Magnetic moments of La3Cr5PbO14 (P321)

The starting structure is that of La3Ga5SnO14 (P321), with Ga replaced by Cr, and Sn replaced by Pb.

VASP relaxed the atoms and the lattice in PBE+U, with PBE PAW potentials (O, Cr_pv, La, Pb_d), a 520 eV cutoff, Gaussian smearing of 0.05 eV, U = 3.7 eV on Cr d and 3×3×4 k-points along the computed cell's own vectors. r2SCAN was run once at that geometry, with no U, from the same starting spins. Its potential for Cr has the 3p shell in the core. The spins are collinear and spin–orbit coupling is left out, so no moment has an orbital part. An atom's moment is the part within a sphere round it, so the atoms' moments needn't add up to the cell's. In a test, such moments on V to Ni lay typically 0.2 to 0.4 μB from measured ordered moments. In a test, a search of spin orders like the one below ended with antiparallel spins for three in four known antiferromagnets, and with parallel ones for seven in eight ferromagnets.

Computing times, on virtual CPUs of a shared Intel Xeon server
Method | k-points | Work | Runs | Total CPU time
PBE+U (VASP) | 3×3×4 | 1 cell of 23 atoms, relaxed | 4 | 2.1 h
r2SCAN (VASP) | 3×3×4 | 1 cell of 23 atoms, fixed geometry | 1 | 53 min
A total includes any relaxation, mostly from another method's geometry, and further runs for band edges, spin states, other properties or references, whose cells and meshes can differ.

A machine-learned potential finds that the relaxed structure, once disturbed, distorts and gains about 58 meV per atom or more. The PBE+U formation energy is against the pure elements, each relaxed by the same method but with no U on Cr. It includes the fitted corrections of Wang et al. (2021) that the Materials Project uses: −0.687 eV for each O and −1.999 eV for each Cr. In a test on known compounds, such values lay typically 0.05 eV per atom from measured enthalpies, and over 0.18 in one case of ten. It doesn't show whether the crystal is stable against other compounds.

The crystal is trigonal, P321 (No. 150), with a = 8.168 Å, c = 5.547 Å. These and the sites are of the conventional cell, and the computed one has 23 atoms.

Element | Site | Position | Spin moment in PBE+U (μB) | Spin moment in r2SCAN (μB)
O | 6g | 0.2327, 0.0624, 0.2515 | 0.00 | 0.02
O | 6g | 0.3197, 0.4583, 0.3088 | −0.04 | −0.01
O | 2d | 2/3, 1/3, 0.1679 | −0.01 | 0.02
Cr | 2d | 1/3, 2/3, 0.4860 | 2.88 | 2.80
Cr | 3f | 0, 0.7702, 1/2 | 2.92 | 2.84
La | 3e | 0, 0.4421, 0 | 0.03 | 0.04
Pb | 1a | 0, 0, 0 | 0.04 | 0.05

Property | Method and value
Net spin moment of the 23-atom cell | PBE+U gives 15.00 μB, r2SCAN gives 15.00 μB
Formation energy | PBE+U gives −2.522 eV/atom
Volume | PBE+U gives 13.94 Å³ per atom

In PBE+U the state given has parallel spins, and a gap at the computed k-points. Its spins started with sizes of 4 μB on Cr. The crystal was first relaxed from a start with parallel spins, and two other patterns of signs were then tried at that geometry. The first state is the one given. The nearest other had antiparallel spins that don't cancel, with a net moment of 9.00 μB for this cell, and lay 17 meV per atom of Cr above it. An order that wasn't tried may lie lower. The relaxation kept the symmetry of the atoms and their starting spins. Any distortions of under 0.02 Å were then averaged out.